Relaxed structures: In4GaAl2P7

The amount of Zn in In4GaAl2P7 was varied, by putting it in place of one In atom (site 3 of 4) in cells of 42 and 14 atoms. In each cell the atoms and the lattice relaxed.

In4GaAl2P7 (R3m), relaxed in r2SCAN (VASP):
{"group": "R3m", "cell": {"a": 4.038, "c": 69.44}, "sites": [["Al", "3a", 0, 0, 0.1429], ["Al", "3a", 0, 0, 0.5706], ["Ga", "3a", 0, 0, 0.715], ["In", "3a", 0, 0, 0.0011], ["In", "3a", 0, 0, 0.2843], ["In", "3a", 0, 0, 0.4289], ["In", "3a", 0, 0, 0.8566], ["P", "3a", 0, 0, 0.109], ["P", "3a", 0, 0, 0.2474], ["P", "3a", 0, 0, 0.3921], ["P", "3a", 0, 0, 0.5367], ["P", "3a", 0, 0, 0.6811], ["P", "3a", 0, 0, 0.8197], ["P", "3a", 0, 0, 0.9645]]}

Zn substituting for In (site 3 of 4) in In4GaAl2P7 (R3m), 8.33% Zn, relaxed in PBEsol (VASP):
42
Lattice="0.0025 0 -6.9283 0.0013 5.9994 -3.4642 23.0515 0 2.3011" pbc="T T T"
P 1.012 5.997 -8.083
Ga 3.364 5.998 -8.083
In 0.044 4 -6.93
P 7.584 4 -6.927
Al 9.963 4 -6.898
P 17.079 4 -6.946
In 19.607 4 -6.941
P 4.087 1.998 -5.774
In 6.637 1.999 -5.776
Al 16.339 2.01 -5.776
Al 16.339 5.989 -5.776
P 13.999 2.121 -5.708
P 13.999 5.878 -5.708
P 10.615 0 -4.62
In 13.172 0 -4.624
P 20.591 0 -4.626
P 1.012 4 -4.623
Ga 3.365 4 -4.621
P 10.724 4 -4.62
Zn 13.096 4 -4.625
P 20.577 4 -4.626
In 0.054 2 -3.466
P 7.583 2.002 -3.467
Al 9.962 2.028 -3.482
P 17.078 1.991 -3.468
In 19.606 1.995 -3.469
P 7.583 5.997 -3.467
Al 9.962 5.972 -3.482
P 13.997 4 -2.454
P 4.086 0.001 -2.31
In 6.636 0.001 -2.311
P 4.086 4 -2.31
In 6.635 4 -2.31
Al 16.338 4 -2.331
P 1.009 2.002 -1.155
Ga 3.362 2.001 -1.155
P 10.614 2 -1.156
In 13.171 2 -1.16
P 20.59 2 -1.162
In 0.053 0 -0.002
P 17.077 0.008 -0.004
In 19.605 0.005 -0.005

Zn substituting for In (site 3 of 4) in In4GaAl2P7 (R3m), 25% Zn, relaxed in PBEsol (VASP):
14
Lattice="0 -1.9907 3.4481 0 -1.9907 -3.4481 22.7109 1.9907 -1.1494" pbc="T T T"
P 13.606 0 -2.299
Al 15.954 0 -2.299
P 0.994 -1.991 -1.149
Ga 3.344 -1.991 -1.149
P 10.616 -1.991 -1.149
Zn 13.009 -1.991 -1.149
P 20.221 -1.991 -1.149
In 0.027 0 0
P 7.578 0 0
Al 9.96 0 0
P 16.708 0 0
In 19.234 0 0
P 4.073 -1.991 1.149
In 6.621 -1.991 1.149

Zn substituting for In (site 3 of 4) in In4GaAl2P7 (R3m), 25% Zn, relaxed in r2SCAN (VASP):
14
Lattice="0 -1.9964 3.4578 0 -1.9964 -3.4578 22.8222 1.9964 -1.1526" pbc="T T T"
P 13.698 0 -2.305
Al 16.045 0 -2.305
P 1.002 -1.996 -1.153
Ga 3.357 -1.996 -1.153
P 10.646 -1.996 -1.153
Zn 13.05 -1.996 -1.153
P 20.328 -1.996 -1.153
In 0.033 0 0
P 7.608 0 0
Al 9.992 0 0
P 16.8 0 0
In 19.339 0 0
P 4.092 -1.996 1.153
In 6.652 -1.996 1.153
